Relaxed structures: ScAl2N3

Shear strain was applied to ScAl2N3 between [1-100] and [11-20]. The strain is the decrease of the right angle between them, in hundredths of a radian. Only the atoms relaxed in the strained cells.

ScAl2N3 (P63mc), +1.12% shear strain between [1-100] and [11-20], relaxed in PBEsol (our DFT code):
{"group": "P2_1", "cell": {"a": 3.219, "b": 15.418, "c": 3.235, "beta": 119.52}, "sites": [["Al", "2a", 0.3333, 0.6716, 0.6676], ["Al", "2a", 0.3334, 0.3284, 0.6663], ["N", "2a", 0.3333, 0.7951, 0.6692], ["N", "2a", 0.3333, 0.1365, 0.6676], ["N", "2a", 0.3333, 0.4508, 0.6675], ["Sc", "2a", 0.3333, 0.9975, 0.6686]]}

ScAl2N3 (P63mc), +1.12% shear strain between [1-100] and [11-20], relaxed in r2SCAN (our DFT code):
{"group": "P2_1", "cell": {"a": 3.217, "b": 15.497, "c": 3.233, "beta": 119.52}, "sites": [["Al", "2a", 0.3333, 0.6723, 0.6676], ["Al", "2a", 0.3334, 0.3285, 0.6662], ["N", "2a", 0.3333, 0.7948, 0.6691], ["N", "2a", 0.3333, 0.4499, 0.6675], ["N", "2a", 0.3333, 0.1369, 0.6675], ["Sc", "2a", 0.3333, 0.9977, 0.6685]]}

ScAl2N3 (P63mc), +1.12% shear strain between [1-100] and [11-20], relaxed in PBE (CP2K):
{"group": "P2_1", "cell": {"a": 3.238, "b": 15.589, "c": 3.254, "beta": 119.52}, "sites": [["Al", "2a", 0.3333, 0.6721, 0.6675], ["Al", "2a", 0.3333, 0.3285, 0.6661], ["N", "2a", 0.3333, 0.7948, 0.6691], ["N", "2a", 0.3333, 0.1366, 0.6676], ["N", "2a", 0.3333, 0.4503, 0.6674], ["Sc", "2a", 0.3333, 0.9977, 0.6686]]}

ScAl2N3 (P63mc), +2.25% shear strain between [1-100] and [11-20], relaxed in PBEsol (our DFT code):
{"group": "P2_1", "cell": {"a": 3.204, "b": 15.418, "c": 3.235, "beta": 119.03}, "sites": [["Al", "2a", 0.3332, 0.6716, 0.6686], ["Al", "2a", 0.3334, 0.3284, 0.6659], ["N", "2a", 0.3331, 0.7951, 0.6716], ["N", "2a", 0.3333, 0.1365, 0.6686], ["N", "2a", 0.3333, 0.4508, 0.6683], ["Sc", "2a", 0.3331, 0.9975, 0.6704]]}

ScAl2N3 (P63mc), +2.25% shear strain between [1-100] and [11-20], relaxed in r2SCAN (our DFT code):
{"group": "P2_1", "cell": {"a": 3.201, "b": 15.497, "c": 3.233, "beta": 119.03}, "sites": [["Al", "2a", 0.3332, 0.6723, 0.6685], ["Al", "2a", 0.3334, 0.3285, 0.6657], ["N", "2a", 0.3331, 0.7948, 0.6715], ["N", "2a", 0.3333, 0.4499, 0.6683], ["N", "2a", 0.3333, 0.1369, 0.6683], ["Sc", "2a", 0.3332, 0.9977, 0.6704]]}

ScAl2N3 (P63mc), +2.25% shear strain between [1-100] and [11-20], relaxed in PBE (CP2K):
{"group": "P2_1", "cell": {"a": 3.222, "b": 15.589, "c": 3.254, "beta": 119.03}, "sites": [["Al", "2a", 0.3332, 0.6721, 0.6683], ["Al", "2a", 0.3334, 0.3285, 0.6656], ["N", "2a", 0.3331, 0.7948, 0.6715], ["N", "2a", 0.3333, 0.1366, 0.6684], ["N", "2a", 0.3333, 0.4503, 0.6681], ["Sc", "2a", 0.3331, 0.9977, 0.6706]]}

ScAl2N3 (P63mc), +3.38% shear strain between [1-100] and [11-20], relaxed in PBEsol (our DFT code):
{"group": "P2_1", "cell": {"a": 3.188, "b": 15.418, "c": 3.236, "beta": 118.54}, "sites": [["Al", "2a", 0.333, 0.6716, 0.6695], ["Al", "2a", 0.3336, 0.3284, 0.6655], ["N", "2a", 0.3328, 0.7951, 0.674], ["N", "2a", 0.3333, 0.1365, 0.6695], ["N", "2a", 0.3333, 0.4508, 0.6692], ["Sc", "2a", 0.3329, 0.9975, 0.6723]]}

ScAl2N3 (P63mc), +3.38% shear strain between [1-100] and [11-20], relaxed in r2SCAN (our DFT code):
{"group": "P2_1", "cell": {"a": 3.185, "b": 15.497, "c": 3.233, "beta": 118.54}, "sites": [["Al", "2a", 0.333, 0.6723, 0.6693], ["Al", "2a", 0.3335, 0.3285, 0.6653], ["N", "2a", 0.3328, 0.7948, 0.6737], ["N", "2a", 0.3333, 0.4499, 0.6691], ["N", "2a", 0.3333, 0.1369, 0.6692], ["Sc", "2a", 0.3329, 0.9977, 0.6722]]}

ScAl2N3 (P63mc), +3.38% shear strain between [1-100] and [11-20], relaxed in PBE (CP2K):
{"group": "P2_1", "cell": {"a": 3.207, "b": 15.589, "c": 3.255, "beta": 118.54}, "sites": [["Al", "2a", 0.333, 0.6721, 0.6691], ["Al", "2a", 0.3335, 0.3285, 0.6649], ["N", "2a", 0.3328, 0.7948, 0.674], ["N", "2a", 0.3333, 0.1366, 0.6692], ["N", "2a", 0.3333, 0.4503, 0.6688], ["Sc", "2a", 0.3329, 0.9977, 0.6724]]}
